Relaxed structures: InAlAs2

Films of InAlAs2 with (11-20) faces were cut to different thicknesses. Each has the bulk's composition, and bare surfaces. The in-plane lattice was held at the bulk's, and all atoms relaxed.

The (11-20) surface of InAlAs2 (P3m1), 4.1 Å film, relaxed in r2SCAN (VASP):
8
Lattice="6.8485 0 0 0 7.19 0 0 0 15.074" pbc="T T F"
As 4.51 1.14 6.16
As 0.876 6.054 6.4
Al 6.686 0.893 7.181
In 3.323 6.293 7.238
In 3.323 2.698 7.836
Al 6.686 4.488 7.893
As 0.876 2.459 8.674
As 4.51 4.735 8.914

The (11-20) surface of InAlAs2 (P3m1), 4.1 Å film, relaxed in LDA (CP2K):
8
Lattice="6.7808 0 0 0 7.1272 0 0 0 15.074" pbc="T T F"
As 4.467 1.106 6.158
As 0.87 6.022 6.383
Al 6.621 0.899 7.203
In 3.285 6.228 7.266
In 3.285 2.664 7.808
Al 6.621 4.462 7.87
As 0.87 2.458 8.691
As 4.467 4.67 8.916

The (11-20) surface of InAlAs2 (P3m1), 6.2 Å film, relaxed in r2SCAN (VASP):
12
Lattice="6.8485 0 0 0 7.19 0 0 0 17.1479" pbc="T T F"
As 4.442 1.387 6.193
As 0.758 5.857 6.376
In 3.275 6.346 6.795
Al 6.661 0.817 6.956
In 3.595 2.288 8.574
As 0.863 2.389 8.574
As 4.474 4.791 8.574
Al 0.134 4.858 8.574
Al 6.661 0.817 10.192
In 3.275 6.346 10.353
As 0.758 5.857 10.772
As 4.442 1.387 10.955

The (11-20) surface of InAlAs2 (P3m1), 6.2 Å film, relaxed in PBEsol (VASP):
12
Lattice="6.8312 0 0 0 7.1841 0 0 0 17.1479" pbc="T T F"
As 4.421 1.395 6.188
As 0.756 5.84 6.357
In 3.261 6.353 6.82
Al 6.637 0.803 6.98
In 3.594 2.271 8.574
As 0.873 2.397 8.574
As 4.468 4.781 8.574
Al 0.152 4.873 8.574
Al 6.637 0.803 10.168
In 3.261 6.353 10.328
As 0.756 5.84 10.791
As 4.421 1.395 10.96

The (11-20) surface of InAlAs2 (P3m1), 6.2 Å film, relaxed in LDA (CP2K):
12
Lattice="6.7808 0 0 0 7.1272 0 0 0 17.1479" pbc="T T F"
As 4.39 1.383 6.208
As 0.746 5.8 6.382
In 3.241 6.295 6.832
Al 6.593 0.808 6.981
In 3.556 2.245 8.574
As 0.861 2.379 8.574
As 4.44 4.734 8.574
Al 0.153 4.834 8.574
Al 6.593 0.808 10.167
In 3.241 6.295 10.316
As 0.746 5.8 10.766
As 4.39 1.383 10.939

The (11-20) surface of InAlAs2 (P3m1), 8.3 Å film, relaxed in r2SCAN (VASP):
16
Lattice="6.8485 0 0 0 7.19 0 0 0 19.2219" pbc="T T F"
As 4.436 1.335 6.126
As 0.753 5.9 6.428
In 3.253 6.369 6.925
Al 6.603 0.817 7.055
In 3.513 2.343 8.388
Al 0.094 4.814 8.531
As 0.833 2.396 8.59
As 4.456 4.786 8.612
As 4.456 1.191 10.61
As 0.833 5.991 10.632
Al 0.094 1.219 10.691
In 3.513 5.938 10.833
Al 6.603 4.411 12.167
In 3.253 2.774 12.297
As 0.753 2.305 12.794
As 4.436 4.93 13.096

The (11-20) surface of InAlAs2 (P3m1), 8.3 Å film, relaxed in LDA (CP2K):
16
Lattice="6.7808 0 0 0 7.1272 0 0 0 19.2219" pbc="T T F"
As 4.382 1.329 6.151
As 0.743 5.845 6.444
In 3.216 6.324 6.976
Al 6.528 0.804 7.092
In 3.478 2.307 8.406
Al 0.11 4.784 8.541
As 0.829 2.383 8.601
As 4.42 4.732 8.623
As 4.42 1.169 10.599
As 0.829 5.947 10.621
Al 0.11 1.22 10.681
In 3.478 5.871 10.815
Al 6.528 4.368 12.129
In 3.216 2.76 12.246
As 0.743 2.281 12.778
As 4.382 4.893 13.071

The (11-20) surface of InAlAs2 (P3m1), 10.4 Å film, relaxed in r2SCAN (VASP):
20
Lattice="6.8485 0 0 0 7.19 0 0 0 21.2959" pbc="T T F"
As 4.421 1.37 6.149
As 0.729 5.899 6.444
In 3.233 6.387 6.864
Al 6.582 0.817 7.067
In 3.497 2.333 8.44
As 4.451 4.771 8.506
As 0.821 2.403 8.603
Al 0.081 4.817 8.558
Al 0.07 1.184 10.648
As 4.437 1.208 10.648
In 3.48 5.946 10.648
As 0.813 5.968 10.648
As 0.821 2.403 12.693
Al 0.081 4.817 12.738
As 4.451 4.771 12.79
In 3.497 2.333 12.856
Al 6.582 0.817 14.229
In 3.233 6.387 14.432
As 0.729 5.899 14.852
As 4.421 1.37 15.147

The (11-20) surface of InAlAs2 (P3m1), 10.4 Å film, relaxed in PBEsol (VASP):
20
Lattice="6.8312 0 0 0 7.1841 0 0 0 21.2959" pbc="T T F"
As 4.397 1.375 6.151
As 0.722 5.885 6.431
In 3.212 6.398 6.902
Al 6.546 0.797 7.108
In 3.492 2.321 8.448
As 4.442 4.76 8.507
As 0.828 2.409 8.605
Al 0.093 4.824 8.562
Al 0.086 1.19 10.648
As 4.432 1.203 10.648
In 3.485 5.937 10.648
As 0.826 5.971 10.648
As 0.828 2.409 12.691
Al 0.093 4.824 12.734
In 3.492 2.321 12.848
As 4.442 4.76 12.789
Al 6.546 0.797 14.187
In 3.212 6.398 14.394
As 0.722 5.885 14.865
As 4.397 1.375 15.145

The (11-20) surface of InAlAs2 (P3m1), 10.4 Å film, relaxed in LDA (CP2K):
20
Lattice="6.7808 0 0 0 7.1272 0 0 0 21.2959" pbc="T T F"
As 4.366 1.368 6.185
As 0.714 5.843 6.472
In 3.194 6.342 6.925
Al 6.504 0.803 7.115
In 3.46 2.299 8.465
As 4.412 4.718 8.523
As 0.816 2.389 8.62
Al 0.093 4.784 8.579
Al 0.086 1.18 10.648
As 4.401 1.191 10.648
As 0.814 5.922 10.648
In 3.455 5.887 10.648
As 0.816 2.389 12.676
Al 0.093 4.784 12.717
In 3.46 2.299 12.831
As 4.412 4.718 12.772
Al 6.504 0.803 14.181
In 3.194 6.342 14.371
As 0.714 5.843 14.824
As 4.366 1.368 15.111
